Tetragonal CrSi2 from first principles

This crystal was modelled from FeSi2 (P4/mmm) by replacing Fe by Cr.

Method
We optimised the atoms and lattice with plane-wave PBEsol in Quantum ESPRESSO, keeping the symmetry. We then ran the hybrid HSE06 (VASP) and PBEsol+SOC (VASP) on the result.

Computing times, on virtual CPUs of a shared Intel Xeon server
Method | k-points | One run
PBEsol (Quantum ESPRESSO) | 14×14×8 | 2.5 min on 4 CPUs
PBEsol+SOC (VASP) | 14×14×8 | not given
r2SCAN (VASP) | 14×14×8 | not given
MVS (VASP) | 14×14×8 | not given
HSE06 (VASP) | 12×12×6 | not given
HSEsol (VASP) | 12×12×6 | not given
RPA@PBEsol (VASP) | n/a | not given
One run is the wall time to compute the 3-atom cell from scratch, at fixed geometry with those k-points, plus any analysis of its bands, orbitals and charges, which differs between methods. HSE06 (VASP) takes its exact exchange from every second k-point along each axis. HSEsol (VASP) takes its exact exchange from every second k-point along each axis. The RPA's time for a cell covers about twenty starts of its program, on the primitive cell and several k-meshes, which count as one run.

HSE06 tends to make a metal's bands too wide and its moments too large, so a GGA is often nearer to measurement. The density of states is a broadened average over interpolated bands, and can be 20% or more from the value at the Fermi level itself. Bulk CrSi2 was computed with parallel spins. At its relaxed geometry under PBEsol, the lower of two antiparallel starts ends about 20 meV per magnetic atom lower, so the moment, gap and stability given are not the ground state's.

Structure
The crystal is tetragonal (P4/mmm). Its primitive cell in extended XYZ format, in Å:
3
Lattice="2.7272 0 0 0 2.7272 0 0 0 5.3742" pbc="T T T"
Si 1.364 1.364 1.516
Si 1.364 1.364 3.858
Cr 0 0 0

Stability
At 0 K, PBEsol in the program VASP finds no imaginary vibration at the zone centre, though the machine-learned potential MACE-MPA-0 finds it unstable, with imaginary vibration in a supercell of 24 atoms (down to 85i cm⁻¹). The RPA's numerical error is about 5 meV per atom in a crystal with a clear gap and 15 in one without (40 in a magnetic metal), or at times three times that, so it doesn't resolve smaller differences. Its formation energies count from magnetic elements whose own energies can be 0.1 to 0.2 eV per atom off. In RPA@PBEsol (VASP), at the PBEsol geometry and so with some strain energy, this crystal's formation energy from the elements is −0.064 eV/atom.

Properties
Method | Formation energy (eV/atom) | Spin moment per atom (μB) | Volume per atom (Å³) | Density of states at E_F (states/eV per atom)
PBEsol | −0.214 | 0.52 | 13.32 | 0.52
HSE06 | n/a | 0.64 | n/a | 0.16
PBEsol+SOC | n/a | 0.49 | n/a | 0.62

It has no band gap in PBEsol, and the states at the Fermi level are mainly Cr d. It has none in HSE06 or HSEsol either. In VASP, PBEsol gives a density of states at E_F of 0.65 states/eV per atom. All-electron LDA in the program Elk disagrees on the density of states at E_F, giving 0.94 states/eV per atom. r2SCAN in the program VASP disagrees on the formation energy, giving −0.091 eV/atom.

Experiment
A sample of this composition has been made, with a cell that fits P6222 (“A revisited phonon assignment and electro-mechanical properties of chromium disilicide”, 2015).